Relaxed structures: Pb3Zn2SeTe4

In Pb3Zn2SeTe4, every Pb atom was replaced by Sn or Eu. Each began in the structure of Pb3Zn2SeTe4, and the atoms and the lattice relaxed within its symmetry.

Sn3Zn2SeTe4 (R3m), held on the lattice of Pb3Zn2SeTe4, relaxed in PBEsol (VASP):
{"group": "R3m", "cell": {"a": 4.256, "c": 53.196}, "sites": [["Se", "3a", 0, 0, 0.5949], ["Sn", "3a", 0, 0, 0.2977], ["Sn", "3a", 0, 0, 0.7051], ["Sn", "3a", 0, 0, 0.899], ["Te", "3a", 0, 0, 0.1918], ["Te", "3a", 0, 0, 0.4054], ["Te", "3a", 0, 0, 0.7985], ["Te", "3a", 0, 0, 0.9983], ["Zn", "3a", 0, 0, 0.1078], ["Zn", "3a", 0, 0, 0.5015]]}
